Cubic Mg6NiO8 from first principles

The starting structure is a calculated one from the Alexandria database (agm006047006).

Method
Structure relaxed by HSE06 in our DFT code. Relaxed separately: r2SCAN (our DFT code) and the machine-learned potential MACE-MPA-0+D3(BJ).

Computing times, on virtual CPUs of a shared AMD EPYC server
Method | k-points | One run
HSE06 (our DFT code) | 5×5×5 | 53 s on 2 CPUs
r2SCAN (our DFT code) | 5×5×5 | 21 s on 1 CPU
SCAN (VASP) | 5×5×5 | not given
HSE12 (our DFT code) | 3×3×3 | 44 s on 1 CPU
MACE-MPA-0+D3(BJ) | n/a | 1 s on 1 CPU
PBEsol+DMFT (w2dynamics) | 10×10×10 | not given
One run is the wall time to compute the 15-atom cell from scratch, at fixed geometry with those k-points, plus any analysis of its bands, orbitals and charges, which differs between methods. Semilocal runs correct the energies, forces and stresses of HSE12 (our DFT code) for a coarse k-mesh, and a single run's time leaves them out. DMFT's k-points and times are for primitive cells, which can have fewer atoms, and one run covers its bands and all the iterations of its loop.

The properties listed below are for a state with no moment on Ni.

Structure
The crystal is cubic (Fm-3m). Its primitive cell in fractional coordinates:
a, b, c = 5.883, 5.883, 5.883 Å; α, β, γ = 60°, 60°, 60°
O 0.25 0.25 0.25
O 0.75 0.75 0.75
O 0.7741 0.2259 0.2259
O 0.2259 0.7741 0.7741
O 0.2259 0.7741 0.2259
O 0.7741 0.2259 0.7741
O 0.2259 0.2259 0.7741
O 0.7741 0.7741 0.2259
Mg 0.5 0 0
Mg 0.5 0 0.5
Mg 0 0.5 0.5
Mg 0 0.5 0
Mg 0.5 0.5 0
Mg 0 0 0.5
Ni 0 0 0

Mg has 6 O at 2.08 to 2.09 Å; Ni has 6 O at 1.88 Å.

Stability
At 0 K, PBEsol in our DFT code finds no imaginary vibration at the zone centre.

Properties
Band gap (eV): HSE06 gives 3.31, r2SCAN gives 2.06
Formation energy (eV/atom): HSE06 gives −2.433, r2SCAN gives −2.605
Volume per atom (Å³): HSE06 gives 9.60, r2SCAN gives 9.63, MACE-MPA-0+D3(BJ) gives 9.83
Bulk modulus (GPa): HSE06 gives 156, r2SCAN gives 155, MACE-MPA-0+D3(BJ) gives 142
Harmonic-mean electron mass (m_e): HSE06 gives 0.922, r2SCAN gives 1.002

AK13 in the program VASP disagrees on the harmonic-mean electron mass, giving 1.510 m_e. Dynamical mean-field theory (PBEsol+DMFT in w2dynamics; U = 8.9 eV and J = 0.93 eV on Ni d; a static U of 8 eV on O p) describes the paramagnet at 600 K. Such results depend on U and J, and a gap is typically 0.6 eV off. The paramagnet is an insulator, whose states are 1% Ni d just below the gap and 46% just above. It has a gap of about 2.5 eV and no large unscreened d moment.